Relaxed structures: BeZnSeTe

In BeZnSeTe, one Be atom in 9 was replaced by Li or Al. All runs used one cell of 36 atoms, in which the atoms and the lattice relaxed.

Li substituting for Be in BeZnSeTe (P3m1), 1 in 9, spin-polarized, relaxed in PBE (GPAW):
{"group": "R3m", "cell": {"a": 12.072, "c": 19.994}, "sites": [["Be", "3a", 0, 0, 0.2845], ["Be", "3a", 0, 0, 0.6172], ["Be", "18c", 0.001, 0.3343, 0.9503], ["Li", "3a", 0, 0, 0.9511], ["Se", "3a", 0, 0, 0.0712], ["Se", "3a", 0, 0, 0.3969], ["Se", "3a", 0, 0, 0.7297], ["Se", "18c", 0.0017, 0.3334, 0.0623], ["Te", "9b", 0.0969, 0.5484, 0.5701], ["Te", "9b", 0.1104, 0.5552, 0.9088], ["Te", "9b", 0.1105, 0.5553, 0.2408], ["Zn", "9b", 0.1079, 0.554, 0.4388], ["Zn", "9b", 0.1102, 0.5551, 0.1072], ["Zn", "9b", 0.1104, 0.2209, 0.1091]]}

Al substituting for Be in BeZnSeTe (P3m1), 1 in 9, relaxed in PBE (GPAW):
{"group": "R3m", "cell": {"a": 12.154, "c": 19.967}, "sites": [["Al", "3a", 0, 0, 0.2822], ["Be", "3a", 0, 0, 0.6171], ["Be", "3a", 0, 0, 0.9502], ["Be", "18c", 0.0038, 0.3347, 0.6174], ["Se", "3a", 0, 0, 0.0633], ["Se", "3a", 0, 0, 0.404], ["Se", "3a", 0, 0, 0.7296], ["Se", "18c", 0.0011, 0.3343, 0.3961], ["Te", "9b", 0.0954, 0.5477, 0.9047], ["Te", "9b", 0.1108, 0.5554, 0.242], ["Te", "9b", 0.111, 0.222, 0.9081], ["Zn", "9b", 0.1058, 0.5529, 0.1088], ["Zn", "9b", 0.1094, 0.5547, 0.77], ["Zn", "9b", 0.1107, 0.2213, 0.774]]}
